Relaxed structures: Li2UBr6

Films of Li2UBr6 were cut with (010) or (110) faces. Each has the bulk's composition, and bare surfaces. The in-plane lattice was held at the bulk's, and all atoms relaxed.

Li2UBr6 (C2/m), spin-polarized, relaxed in PBEsol (our DFT code):
{"group": "C2/m", "cell": {"a": 6.949, "b": 11.678, "c": 6.845, "beta": 110.91}, "sites": [["Br", "4i", 0.241, 0, 0.2542], ["Br", "8j", 0.2339, 0.1664, 0.7639], ["Li", "4g", 0, 0.1585, 0], ["U", "2c", 0, 0, 0.5]]}

Li2UBr6 (C2/m), spin-polarized, relaxed in r2SCAN (VASP):
{"group": "C2/m", "cell": {"a": 6.943, "b": 11.911, "c": 6.927, "beta": 110.68}, "sites": [["Br", "4i", 0.2403, 0, 0.2538], ["Br", "8j", 0.2317, 0.1668, 0.7631], ["Li", "4g", 0, 0.1618, 0], ["U", "2c", 0, 0, 0.5]]}

The (010) surface of Li2UBr6 (C2/m), 11.7 Å film, spin-polarized, relaxed in PBEsol (our DFT code):
18
Lattice="6.8445 0.0025 0 -2.4826 6.4898 0 0 0 22.7241" pbc="T T F"
Br 0.838 1.874 6.421
Br 3.524 4.619 6.421
Li -1.241 3.245 6.927
U 2.181 3.246 8.388
Br 4.421 1.618 8.5
Br -0.059 4.874 8.5
Br 0.94 1.742 10.353
Li -1.241 3.245 10.37
Br 3.422 4.75 10.353
Li 0 0 12.354
Br 4.663 1.505 12.371
Br -0.302 4.987 12.371
Br 1.182 1.629 14.224
Br 3.18 4.863 14.224
U 3.422 0.001 14.336
Li 0 0 15.797
Br 4.765 1.374 16.303
Br -0.403 5.119 16.303

The (110) surface of Li2UBr6 (C2/m), 11.4 Å film, spin-polarized, relaxed in PBEsol (our DFT code):
18
Lattice="6.8445 0.0012 0 -1.2413 6.6793 0 0 0 23.2202" pbc="T T F"
Br 5.963 2.427 6.6
Br 2.415 4.153 7.354
Li 1.183 1.873 8.112
Br -0.92 5.908 8.352
U 4.689 3.461 8.769
Br 3.434 1.014 9.155
Li 1.274 5.121 9.605
Br 0.088 2.787 10.25
Br 3.44 4.47 11.004
Br 0.289 6.097 12.217
Br 4.883 1.102 12.97
Li 2.455 5.446 13.615
Br 1.536 2.874 14.065
U 0.281 0.427 14.451
Br 4.649 4.66 14.869
Li 3.788 2.016 15.108
Br 1.314 6.415 15.866
Br 5.853 1.462 16.621
